Relaxed structures: Cd2Zn2S3Se

A uniaxial stress strained Cd2Zn2S3Se along [1-100]. Positive strain is tensile. The atoms and the rest of the lattice relaxed, so that the only stress is the imposed one.

Cd2Zn2S3Se (P3m1), relaxed in PBE+D3(BJ) (SIESTA):
{"group": "P3m1", "cell": {"a": 3.977, "c": 13.278}, "sites": [["Cd", "1c", "2/3", "1/3", 0.2492], ["Cd", "1c", "2/3", "1/3", 0.7368], ["S", "1b", "1/3", "2/3", 0.3227], ["S", "1c", "2/3", "1/3", 0.0594], ["S", "1c", "2/3", "1/3", 0.5481], ["Se", "1b", "1/3", "2/3", 0.8256], ["Zn", "1b", "1/3", "2/3", 0.0103], ["Zn", "1b", "1/3", "2/3", 0.4979]]}

Cd2Zn2S3Se (P3m1), +1.2% uniaxial strain along [1-100], relaxed in PBEsol (VASP):
{"group": "Cm", "cell": {"a": 6.968, "b": 3.955, "c": 13.229, "beta": 90.02}, "sites": [["Cd", "2a", 0.3329, 0, 0.2619], ["Cd", "2a", 0.3334, 0, 0.7501], ["S", "2a", 0.1639, 0.5, 0.6776], ["S", "2a", 0.3354, 0, 0.4515], ["S", "2a", 0.3359, 0, 0.9405], ["Se", "2a", 0.1633, 0.5, 0.175], ["Zn", "2a", 0.1673, 0.5, 0.5024], ["Zn", "2a", 0.1678, 0.5, 0.9909]]}

Cd2Zn2S3Se (P3m1), +1.2% uniaxial strain along [1-100], relaxed in PBE+D3(BJ) (SIESTA):
{"group": "Cm", "cell": {"a": 6.97, "b": 3.958, "c": 13.237, "beta": 90.01}, "sites": [["Cd", "2a", 0.3325, 0, 0.7372], ["Cd", "2a", 0.3328, 0, 0.2497], ["S", "2a", 0.1634, 0.5, 0.3223], ["S", "2a", 0.3359, 0, 0.5478], ["S", "2a", 0.3366, 0, 0.0592], ["Se", "2a", 0.163, 0.5, 0.8253], ["Zn", "2a", 0.1675, 0.5, 0.4981], ["Zn", "2a", 0.1683, 0.5, 0.0105]]}

Cd2Zn2S3Se (P3m1), +2.4% uniaxial strain along [1-100], relaxed in PBEsol (VASP):
{"group": "Cm", "cell": {"a": 7.051, "b": 3.936, "c": 13.192, "beta": 90.02}, "sites": [["Cd", "2a", 0.3326, 0, 0.2615], ["Cd", "2a", 0.3332, 0, 0.7497], ["S", "2a", 0.1612, 0.5, 0.6779], ["S", "2a", 0.3373, 0, 0.4517], ["S", "2a", 0.3383, 0, 0.9408], ["Se", "2a", 0.1603, 0.5, 0.1754], ["Zn", "2a", 0.1681, 0.5, 0.5022], ["Zn", "2a", 0.1691, 0.5, 0.9907]]}

Cd2Zn2S3Se (P3m1), +2.4% uniaxial strain along [1-100], relaxed in PBE+D3(BJ) (SIESTA):
{"group": "Cm", "cell": {"a": 7.052, "b": 3.934, "c": 13.202, "beta": 90.03}, "sites": [["Cd", "2a", 0.33, 0, 0.7376], ["Cd", "2a", 0.3323, 0, 0.2501], ["S", "2a", 0.1602, 0.5, 0.322], ["S", "2a", 0.339, 0, 0.5475], ["S", "2a", 0.3407, 0, 0.059], ["Se", "2a", 0.1577, 0.5, 0.825], ["Zn", "2a", 0.1691, 0.5, 0.4981], ["Zn", "2a", 0.171, 0.5, 0.0107]]}

Cd2Zn2S3Se (P3m1), +3.6% uniaxial strain along [1-100], relaxed in PBEsol (VASP):
{"group": "Cm", "cell": {"a": 7.134, "b": 3.919, "c": 13.154, "beta": 90.03}, "sites": [["Cd", "2a", 0.3324, 0, 0.2611], ["Cd", "2a", 0.3331, 0, 0.7492], ["S", "2a", 0.1586, 0.5, 0.6783], ["S", "2a", 0.339, 0, 0.452], ["S", "2a", 0.3403, 0, 0.941], ["Se", "2a", 0.1575, 0.5, 0.1757], ["Zn", "2a", 0.1689, 0.5, 0.5021], ["Zn", "2a", 0.1703, 0.5, 0.9906]]}

Cd2Zn2S3Se (P3m1), +3.6% uniaxial strain along [1-100], relaxed in PBE+D3(BJ) (SIESTA):
{"group": "Cm", "cell": {"a": 7.135, "b": 3.913, "c": 13.161, "beta": 90.02}, "sites": [["Cd", "2a", 0.3294, 0, 0.738], ["Cd", "2a", 0.3325, 0, 0.2505], ["S", "2a", 0.1578, 0.5, 0.3216], ["S", "2a", 0.3409, 0, 0.5473], ["S", "2a", 0.3432, 0, 0.0587], ["Se", "2a", 0.1545, 0.5, 0.8247], ["Zn", "2a", 0.1695, 0.5, 0.4983], ["Zn", "2a", 0.1721, 0.5, 0.0109]]}

Cd2Zn2S3Se (P3m1), +3.6% uniaxial strain along [1-100], other dimensions held, relaxed in PBEsol (VASP):
{"group": "Cm", "cell": {"a": 7.134, "b": 3.975, "c": 13.262, "beta": 90.0}, "sites": [["Cd", "2a", 0.3327, 0, 0.2608], ["Cd", "2a", 0.3331, 0, 0.749], ["S", "2a", 0.161, 0.5, 0.6784], ["S", "2a", 0.3371, 0, 0.4516], ["S", "2a", 0.338, 0, 0.9407], ["Se", "2a", 0.1603, 0.5, 0.176], ["Zn", "2a", 0.1685, 0.5, 0.5025], ["Zn", "2a", 0.1694, 0.5, 0.991]]}

Cd2Zn2S3Se (P3m1), +3.6% uniaxial strain along [1-100], other dimensions held, relaxed in PBE+D3(BJ) (SIESTA):
{"group": "Cm", "cell": {"a": 7.135, "b": 3.976, "c": 13.278, "beta": 90.0}, "sites": [["Cd", "2a", 0.3312, 0, 0.2618], ["Cd", "2a", 0.3333, 0, 0.7492], ["S", "2a", 0.161, 0.5, 0.6785], ["S", "2a", 0.338, 0, 0.4524], ["S", "2a", 0.3395, 0, 0.9409], ["Se", "2a", 0.1588, 0.5, 0.1759], ["Zn", "2a", 0.1682, 0.5, 0.5018], ["Zn", "2a", 0.17, 0.5, 0.9894]]}
